Monoclinic Li2Pt7Pd7 from first principles

The starting structure is that of LiPd7 (Fm-3m), with half of the Pd replaced by Pt in one ordered arrangement.

Method
We optimised the atoms and lattice with plane-wave PBE in Quantum ESPRESSO, keeping the symmetry. For comparison we relaxed it with the machine-learned potential PET-OMat-S.

Computing times, on virtual CPUs of a shared server
Method | k-points | One run
PBE (Quantum ESPRESSO) | 7×7×4 | 7.6 min on 16 CPUs
PET-OMat-S | n/a | under 1 s on 1 CPU
One run is the wall time to compute the 16-atom cell from scratch, at fixed geometry with those k-points, plus any analysis of its bands, orbitals and charges, which differs between methods.

The density of states is a broadened average over interpolated bands, and can be 20% or more from the value at the Fermi level itself. The k-mesh alone can make changes of about 3% in the density of states, so its trend here is hardly resolved.

Structure
Monoclinic, Cm (No. 8), with a = 9.596 Å, b = 5.523 Å, c = 9.588 Å, β = 109.2°
Li 2a (0.001, 0, 0.999), 2a (0.499, 0, 0.501)
Pd 2a (0.250, 0, 0.750), 4b (0.001, 0.250, 0.750), 2a (0.501, 0, 0.999), 4b (0.249, 0.251, 0.501), 2a (0.999, 0, 0.500)
Pt 4b (0.251, 0.251, 0.999), 2a (0.752, 0, 0.752), 2a (0.749, 0, 0.250), 4b (0.499, 0.250, 0.250), 2a (0.248, 0, 0.249)

Properties
Formation energy (eV/atom): PBE gives −0.225, PET-OMat-S gives −0.232
Volume per atom (Å³): PBE gives 15.00, PET-OMat-S gives 15.00
Bulk modulus (GPa): PET-OMat-S gives 171
Density of states within 0.4 eV of E_F (states/eV per atom): PBE gives 1.08

It has no band gap in PBE, and the states at the Fermi level are mainly Pd d and Pt d.

Stability
At 0 K, PET-OMat-S finds no imaginary vibration in a supercell of 64 atoms.